Relaxed structures: LuNbO4

In LuNbO4, every Lu atom was replaced by Sc or La. Each began in the structure of LuNbO4, and the atoms and the lattice relaxed within its symmetry.

LuNbO4 (C2/c), relaxed in optPBE-vdW (VASP):
{"group": "C2/c", "cell": {"a": 7.085, "b": 10.969, "c": 5.101, "beta": 132.17}, "sites": [["Lu", "4e", 0, 0.128, 0.75], ["Nb", "4e", 0, 0.3902, 0.25], ["O", "8f", 0.1635, 0.2888, 0.161], ["O", "8f", 0.2487, 0.0331, 0.2945]]}

ScNbO4 (C2/c), relaxed in optPBE-vdW (VASP):
{"group": "C2/c", "cell": {"a": 6.886, "b": 10.694, "c": 4.992, "beta": 132.45}, "sites": [["Nb", "4e", 0, 0.3896, 0.25], ["O", "8f", 0.1787, 0.2879, 0.1711], ["O", "8f", 0.2456, 0.034, 0.2744], ["Sc", "4e", 0, 0.1286, 0.75]]}

ScNbO4 (C2/c), held on the lattice of LuNbO4, relaxed in r2SCAN (our DFT code):
{"group": "C2/c", "cell": {"a": 7.014, "b": 10.833, "c": 5.054, "beta": 132.17}, "sites": [["Nb", "4e", 0, 0.39, 0.25], ["O", "8f", 0.1771, 0.2927, 0.17], ["O", "8f", 0.2467, 0.0368, 0.2792], ["Sc", "4e", 0, 0.1274, 0.75]]}

ScNbO4 (C2/c), held on the lattice of LuNbO4, relaxed in PBEsol (our DFT code):
{"group": "C2/c", "cell": {"a": 6.941, "b": 10.778, "c": 5.026, "beta": 131.71}, "sites": [["Nb", "4e", 0, 0.3929, 0.25], ["O", "8f", 0.1751, 0.2924, 0.1674], ["O", "8f", 0.248, 0.036, 0.2742], ["Sc", "4e", 0, 0.1289, 0.75]]}

ScNbO4 (C2/c), held on the lattice of LuNbO4, relaxed in optPBE-vdW (VASP):
{"group": "C2/c", "cell": {"a": 7.084, "b": 10.97, "c": 5.101, "beta": 132.17}, "sites": [["Nb", "4e", 0, 0.3899, 0.25], ["O", "8f", 0.1768, 0.2938, 0.1697], ["O", "8f", 0.2452, 0.0376, 0.2799], ["Sc", "4e", 0, 0.1263, 0.75]]}
